Relaxed structures: C3H5AuClN

Hydrostatic pressure was applied to C3H5AuClN. The atoms and the lattice relaxed at each pressure.

C3H5AuClN (P21/m), relaxed in rVV10:
{"group": "P2_1/m", "cell": {"a": 4.326, "b": 6.176, "c": 10.034, "beta": 95.32}, "sites": [["Au", "2e", 0.1323, 0.75, 0.0635], ["C", "2e", 0.343, 0.75, 0.9015], ["C", "2e", 0.3765, 0.75, 0.5591], ["C", "2e", 0.3852, 0.25, 0.3183], ["Cl", "2e", 0.1093, 0.25, 0.74], ["H", "2e", 0.4982, 0.75, 0.4679], ["H", "4f", 0.2293, 0.6054, 0.5583], ["H", "4f", 0.2361, 0.1052, 0.3159], ["N", "2e", 0.4674, 0.75, 0.8035]]}

C3H5AuClN (P21/m), relaxed in HSE06+D3(BJ):
{"group": "P2_1/m", "cell": {"a": 4.391, "b": 6.245, "c": 10.013, "beta": 94.66}, "sites": [["Au", "2e", 0.138, 0.75, 0.066], ["C", "2e", 0.3421, 0.75, 0.9035], ["C", "2e", 0.3781, 0.75, 0.5642], ["C", "2e", 0.3909, 0.25, 0.315], ["Cl", "2e", 0.0961, 0.25, 0.7398], ["H", "2e", 0.4979, 0.75, 0.4732], ["H", "4f", 0.2343, 0.6081, 0.5638], ["H", "4f", 0.2453, 0.108, 0.313], ["N", "2e", 0.4639, 0.75, 0.8062]]}

C3H5AuClN (P21/m), at 0.5 GPa, relaxed in r2SCAN+D3(BJ):
{"group": "P2_1/m", "cell": {"a": 4.238, "b": 6.099, "c": 9.899, "beta": 95.93}, "sites": [["Au", "2e", 0.1237, 0.75, 0.0629], ["C", "2e", 0.335, 0.75, 0.9016], ["C", "2e", 0.3693, 0.75, 0.5573], ["C", "2e", 0.3897, 0.25, 0.3181], ["Cl", "2e", 0.1202, 0.25, 0.7422], ["H", "2e", 0.4933, 0.75, 0.4663], ["H", "4f", 0.2201, 0.6047, 0.5556], ["H", "4f", 0.2385, 0.1045, 0.3149], ["N", "2e", 0.4606, 0.75, 0.8035]]}

C3H5AuClN (P21/m), at 0.5 GPa, relaxed in rVV10:
{"group": "P2_1/m", "cell": {"a": 4.244, "b": 6.105, "c": 9.994, "beta": 95.6}, "sites": [["Au", "2e", 0.1304, 0.75, 0.0636], ["C", "2e", 0.3432, 0.75, 0.9008], ["C", "2e", 0.3733, 0.75, 0.5565], ["C", "2e", 0.3836, 0.25, 0.3201], ["Cl", "2e", 0.1156, 0.25, 0.7396], ["H", "2e", 0.4972, 0.75, 0.4652], ["H", "4f", 0.2232, 0.6038, 0.5554], ["H", "4f", 0.2317, 0.1036, 0.3174], ["N", "2e", 0.4671, 0.75, 0.802]]}

C3H5AuClN (P21/m), at 0.5 GPa, relaxed in HSE06+D3(BJ):
{"group": "P2_1/m", "cell": {"a": 4.282, "b": 6.148, "c": 9.951, "beta": 95.17}, "sites": [["Au", "2e", 0.1333, 0.75, 0.0661], ["C", "2e", 0.3409, 0.75, 0.9029], ["C", "2e", 0.3743, 0.75, 0.5612], ["C", "2e", 0.3885, 0.25, 0.3165], ["Cl", "2e", 0.106, 0.25, 0.7393], ["H", "2e", 0.497, 0.75, 0.4701], ["H", "4f", 0.2269, 0.6059, 0.5603], ["H", "4f", 0.2392, 0.1058, 0.314], ["N", "2e", 0.4636, 0.75, 0.8049]]}

C3H5AuClN (P21/m), at 1 GPa, relaxed in r2SCAN+D3(BJ):
{"group": "P2_1/m", "cell": {"a": 4.167, "b": 6.035, "c": 9.875, "beta": 96.12}, "sites": [["Au", "2e", 0.122, 0.75, 0.0635], ["C", "2e", 0.3351, 0.75, 0.9016], ["C", "2e", 0.3673, 0.75, 0.5559], ["C", "2e", 0.3878, 0.25, 0.3188], ["Cl", "2e", 0.1255, 0.25, 0.7411], ["H", "2e", 0.4937, 0.75, 0.465], ["H", "4f", 0.2156, 0.6032, 0.5539], ["H", "4f", 0.234, 0.103, 0.3154], ["N", "2e", 0.4604, 0.75, 0.8029]]}

C3H5AuClN (P21/m), at 1 GPa, relaxed in rVV10:
{"group": "P2_1/m", "cell": {"a": 4.176, "b": 6.047, "c": 9.972, "beta": 95.78}, "sites": [["Au", "2e", 0.1291, 0.75, 0.0637], ["C", "2e", 0.3433, 0.75, 0.9003], ["C", "2e", 0.3711, 0.75, 0.5547], ["C", "2e", 0.3822, 0.25, 0.3213], ["Cl", "2e", 0.1199, 0.25, 0.7391], ["H", "2e", 0.4972, 0.75, 0.4635], ["H", "4f", 0.2186, 0.6024, 0.5532], ["H", "4f", 0.2279, 0.1022, 0.3184], ["N", "2e", 0.4665, 0.75, 0.8008]]}

C3H5AuClN (P21/m), at 1 GPa, relaxed in HSE06+D3(BJ):
{"group": "P2_1/m", "cell": {"a": 4.207, "b": 6.066, "c": 9.904, "beta": 95.52}, "sites": [["Au", "2e", 0.13, 0.75, 0.0659], ["C", "2e", 0.3398, 0.75, 0.9021], ["C", "2e", 0.3704, 0.75, 0.5586], ["C", "2e", 0.3878, 0.25, 0.3183], ["Cl", "2e", 0.1132, 0.25, 0.739], ["H", "2e", 0.495, 0.75, 0.4673], ["H", "4f", 0.2204, 0.604, 0.5573], ["H", "4f", 0.2358, 0.1039, 0.3155], ["N", "2e", 0.4631, 0.75, 0.8036]]}

C3H5AuClN (P21/m), at 2 GPa, relaxed in rVV10:
{"group": "P2_1/m", "cell": {"a": 4.074, "b": 5.952, "c": 9.936, "beta": 96.04}, "sites": [["Au", "2e", 0.1267, 0.75, 0.0641], ["C", "2e", 0.3432, 0.75, 0.8998], ["C", "2e", 0.3673, 0.75, 0.5521], ["C", "2e", 0.3805, 0.25, 0.323], ["Cl", "2e", 0.1272, 0.25, 0.738], ["H", "2e", 0.4971, 0.75, 0.461], ["H", "4f", 0.2111, 0.6001, 0.5501], ["H", "4f", 0.2225, 0.0998, 0.3198], ["N", "2e", 0.4652, 0.75, 0.7992]]}

C3H5AuClN (P21/m), at 2 GPa, relaxed in HSE06+D3(BJ):
{"group": "P2_1/m", "cell": {"a": 4.09, "b": 5.95, "c": 9.841, "beta": 95.96}, "sites": [["Au", "2e", 0.1262, 0.75, 0.0662], ["C", "2e", 0.34, 0.75, 0.9016], ["C", "2e", 0.3672, 0.75, 0.5553], ["C", "2e", 0.3842, 0.25, 0.3201], ["Cl", "2e", 0.1239, 0.25, 0.7382], ["H", "2e", 0.4953, 0.75, 0.464], ["H", "4f", 0.2129, 0.6012, 0.5535], ["H", "4f", 0.228, 0.1011, 0.3169], ["N", "2e", 0.4634, 0.75, 0.8021]]}
